Relaxed structures: Ti2N2O

Biaxial strain was applied to Ti2N2O in the (001) plane. Positive strain is tensile. Indices refer to the conventional cell of the ordered crystal (Cc). The atoms and the rest of the lattice relaxed, so that the only stress is the imposed one.

Ti2N2O (Cc), -1.2% biaxial strain in the (001) plane, relaxed in PBE (VASP):
{"group": "Cc", "cell": {"a": 8.673, "b": 5.104, "c": 5.584, "beta": 121.88}, "sites": [["N", "4a", 0.01, 0.054, 0.2703], ["N", "4a", 0.3521, 0.0963, 0.2475], ["O", "4a", 0.161, 0.4088, 0.7348], ["Ti", "4a", 0.09, 0.2282, 0.0644], ["Ti", "4a", 0.3869, 0.2334, 0.9331]]}

Ti2N2O (Cc), -2.4% biaxial strain in the (001) plane, relaxed in PBE (VASP):
{"group": "Cc", "cell": {"a": 8.568, "b": 5.042, "c": 5.607, "beta": 121.3}, "sites": [["N", "4a", 0.1484, 0.4038, 0.2533], ["N", "4a", 0.4895, 0.4454, 0.2289], ["O", "4a", 0.3393, 0.0909, 0.7661], ["Ti", "4a", 0.1128, 0.2671, 0.5657], ["Ti", "4a", 0.4099, 0.2718, 0.436]]}

Ti2N2O (Cc), -3.6% biaxial strain in the (001) plane, relaxed in PBE (VASP):
{"group": "Cc", "cell": {"a": 8.462, "b": 4.98, "c": 5.634, "beta": 120.72}, "sites": [["N", "4a", 0.011, 0.055, 0.2723], ["N", "4a", 0.3512, 0.0963, 0.2459], ["O", "4a", 0.1605, 0.4092, 0.7327], ["Ti", "4a", 0.09, 0.228, 0.0637], ["Ti", "4a", 0.3873, 0.2322, 0.9354]]}

Ti2N2O (Cc), -3.6% biaxial strain in the (001) plane, other dimensions held, relaxed in PBE (VASP):
{"group": "Cc", "cell": {"a": 8.462, "b": 4.98, "c": 5.507, "beta": 121.5}, "sites": [["N", "4a", 0.1489, 0.4037, 0.2536], ["N", "4a", 0.491, 0.4459, 0.2314], ["O", "4a", 0.3407, 0.0912, 0.7641], ["Ti", "4a", 0.1109, 0.2652, 0.5645], ["Ti", "4a", 0.4085, 0.2696, 0.4364]]}
